Relaxed structures: Cu8Ga

In Cu8Ga, every Cu atom was replaced by Ni, Ru or Ag. Each began in the structure of Cu8Ga, and the atoms and the lattice relaxed within its symmetry.

Cu8Ga (I4/mmm), relaxed in r2SCAN+rVV10:
{"group": "I4/mmm", "cell": {"a": 7.594, "c": 3.623}, "sites": [["Cu", "8h", 0.1681, 0.1681, 0.5], ["Cu", "8i", 0, 0.3351, 0], ["Ga", "2a", 0, 0, 0]]}

Cu8Ga (I4/mmm), relaxed in HSEsol:
{"group": "I4/mmm", "cell": {"a": 7.575, "c": 3.692}, "sites": [["Cu", "8h", 0.1678, 0.1678, 0.5], ["Cu", "8i", 0, 0.3349, 0], ["Ga", "2a", 0, 0, 0]]}

Cu8Ga (I4/mmm), relaxed in HSE06:
{"group": "I4/mmm", "cell": {"a": 7.676, "c": 3.748}, "sites": [["Cu", "8h", 0.1677, 0.1677, 0.5], ["Cu", "8i", 0, 0.3348, 0], ["Ga", "2a", 0, 0, 0]]}

Ni8Ga (I4/mmm), spin-polarized, relaxed in PBEsol:
{"group": "I4/mmm", "cell": {"a": 7.397, "c": 3.496}, "sites": [["Ga", "2a", 0, 0, 0], ["Ni", "8h", 0.1685, 0.1685, 0.5], ["Ni", "8i", 0, 0.3356, 0]]}

Ni8Ga (I4/mmm), spin-polarized, relaxed in r2SCAN+rVV10:
{"group": "I4/mmm", "cell": {"a": 7.397, "c": 3.501}, "sites": [["Ga", "2a", 0, 0, 0], ["Ni", "8h", 0.1682, 0.1682, 0.5], ["Ni", "8i", 0, 0.3355, 0]]}

Ni8Ga (I4/mmm), spin-polarized, relaxed in HSEsol (doubtful):
{"group": "I4/mmm", "cell": {"a": 7.309, "c": 3.625}, "sites": [["Ga", "2a", 0, 0, 0], ["Ni", "8h", 0.1693, 0.1693, 0.5], ["Ni", "8i", 0, 0.3369, 0]]}

Ru8Ga (I4/mmm), relaxed in PBEsol:
{"group": "I4/mmm", "cell": {"a": 8.029, "c": 3.77}, "sites": [["Ga", "2a", 0, 0, 0], ["Ru", "8h", 0.1725, 0.1725, 0.5], ["Ru", "8i", 0, 0.34, 0]]}

Ru8Ga (I4/mmm), relaxed in r2SCAN+rVV10:
{"group": "I4/mmm", "cell": {"a": 8.042, "c": 3.775}, "sites": [["Ga", "2a", 0, 0, 0], ["Ru", "8h", 0.1724, 0.1724, 0.5], ["Ru", "8i", 0, 0.3401, 0]]}

Ru8Ga (I4/mmm), relaxed in HSEsol:
{"group": "I4/mmm", "cell": {"a": 7.966, "c": 3.739}, "sites": [["Ga", "2a", 0, 0, 0], ["Ru", "8h", 0.1732, 0.1732, 0.5], ["Ru", "8i", 0, 0.3412, 0]]}

Ru8Ga (I4/mmm), relaxed in HSE06:
{"group": "I4/mmm", "cell": {"a": 8.02, "c": 3.763}, "sites": [["Ga", "2a", 0, 0, 0], ["Ru", "8h", 0.1734, 0.1734, 0.5], ["Ru", "8i", 0, 0.3415, 0]]}

Ag8Ga (I4/mmm), relaxed in r2SCAN+rVV10:
{"group": "I4/mmm", "cell": {"a": 8.558, "c": 4.127}, "sites": [["Ag", "8h", 0.1651, 0.1651, 0.5], ["Ag", "8i", 0, 0.3316, 0], ["Ga", "2a", 0, 0, 0]]}

Ag8Ga (I4/mmm), relaxed in HSEsol:
{"group": "I4/mmm", "cell": {"a": 8.518, "c": 4.145}, "sites": [["Ag", "8h", 0.1651, 0.1651, 0.5], ["Ag", "8i", 0, 0.3313, 0], ["Ga", "2a", 0, 0, 0]]}

Ru8Ga (I4/mmm), held on the lattice of Cu8Ga, relaxed in r2SCAN:
{"group": "I4/mmm", "cell": {"a": 7.624, "c": 3.641}, "sites": [["Ga", "2a", 0, 0, 0], ["Ru", "8h", 0.1697, 0.1697, 0.5], ["Ru", "8i", 0, 0.3367, 0]]}

Ru8Ga (I4/mmm), held on the lattice of Cu8Ga, relaxed in PBEsol:
{"group": "I4/mmm", "cell": {"a": 7.604, "c": 3.62}, "sites": [["Ga", "2a", 0, 0, 0], ["Ru", "8h", 0.1696, 0.1696, 0.5], ["Ru", "8i", 0, 0.3366, 0]]}

Ru8Ga (I4/mmm), held on the lattice of Cu8Ga, relaxed in r2SCAN+rVV10:
{"group": "I4/mmm", "cell": {"a": 7.594, "c": 3.623}, "sites": [["Ga", "2a", 0, 0, 0], ["Ru", "8h", 0.1695, 0.1695, 0.5], ["Ru", "8i", 0, 0.3365, 0]]}

Ru8Ga (I4/mmm), held on the lattice of Cu8Ga, relaxed in HSEsol:
{"group": "I4/mmm", "cell": {"a": 7.575, "c": 3.692}, "sites": [["Ga", "2a", 0, 0, 0], ["Ru", "8h", 0.1708, 0.1708, 0.5], ["Ru", "8i", 0, 0.338, 0]]}

Ru8Ga (I4/mmm), held on the lattice of Cu8Ga, relaxed in HSE06:
{"group": "I4/mmm", "cell": {"a": 7.676, "c": 3.748}, "sites": [["Ga", "2a", 0, 0, 0], ["Ru", "8h", 0.1714, 0.1714, 0.5], ["Ru", "8i", 0, 0.3387, 0]]}
